Trigonal W2Mo3PN4 from first principles

W2Mo3PN4 was built from W2Mo3N5 (P-6m2; itself made from MoN by substitution) by replacing 20% of the N by P in an ordered pattern.

How was it computed?
VASP relaxed the cell in PBE, with PBE PAW potentials (N, P, Mo_sv, W_sv), a 520 eV cutoff, Gaussian smearing of 0.1 eV. A copy was also relaxed with the machine-learned potential SevenNet-0.

Computing times, on virtual CPUs of a shared server
Method | k-points | One run
PBE (VASP) | 13×13×2 | 3.3 min on 1 CPU
SevenNet-0 | n/a | under 1 s on 1 CPU
One run is the wall time to compute the 10-atom cell from scratch, at fixed geometry with those k-points, plus any analysis of its bands, orbitals and charges, which differs between methods.

The density of states is a broadened average over interpolated bands, and can be 20% or more from the value at the Fermi level itself. The formation energy's elemental references include orthorhombic P.

Where are the atoms?
data_W2Mo3PN4
_symmetry_space_group_name_H-M 'P3m1'
_symmetry_Int_Tables_number 156
_cell_length_a 2.92
_cell_length_b 2.92
_cell_length_c 14.95
_cell_angle_alpha 90
_cell_angle_beta 90
_cell_angle_gamma 120
loop_
_atom_site_label
_atom_site_fract_x
_atom_site_fract_y
_atom_site_fract_z
P1 0 0 0.7006
N1 0 0 0.9186
N2 0 0 0.1041
N3 0 0 0.2971
N4 0 0 0.481
Mo1 0.3333 0.6667 0.8209
Mo2 0.3333 0.6667 0.0094
Mo3 0.3333 0.6667 0.1982
W1 0.3333 0.6667 0.5809
W2 0.3333 0.6667 0.3892

What is known of its stability?
At 0 K, SevenNet-0 finds it unstable, with imaginary vibration at the zone centre (down to 62i cm⁻¹). Its PBE energy of mixing from W2Mo3N5 and W2Mo3P5 in the P-6m2 structure is +52 meV/atom.

What does the calculation predict?
Property | PBE | SevenNet-0
Formation energy (eV/atom) | −0.253 | −0.310
Volume per atom (Å³) | 11.04 | 11.35
Density of states within 0.4 eV of E_F (states/eV per atom) | 0.59 | n/a

It has no band gap in PBE, and the states at the Fermi level are mainly Mo d and W d.